Relaxed structures: Na2MgCd

In Na2MgCd, every Cd atom was replaced by Zn or Hg. Each began in the structure of Na2MgCd, and the atoms and the lattice relaxed within its symmetry.

Na2MgZn (P63/mmc), held on the lattice of Na2MgCd, relaxed in LDA (VASP):
{"group": "P6_3/mmc", "cell": {"a": 4.998, "c": 9.507}, "sites": [["Mg", "2b", 0, 0, 0.25], ["Na", "4f", "1/3", "2/3", 0.5786], ["Zn", "2c", "1/3", "2/3", 0.25]]}
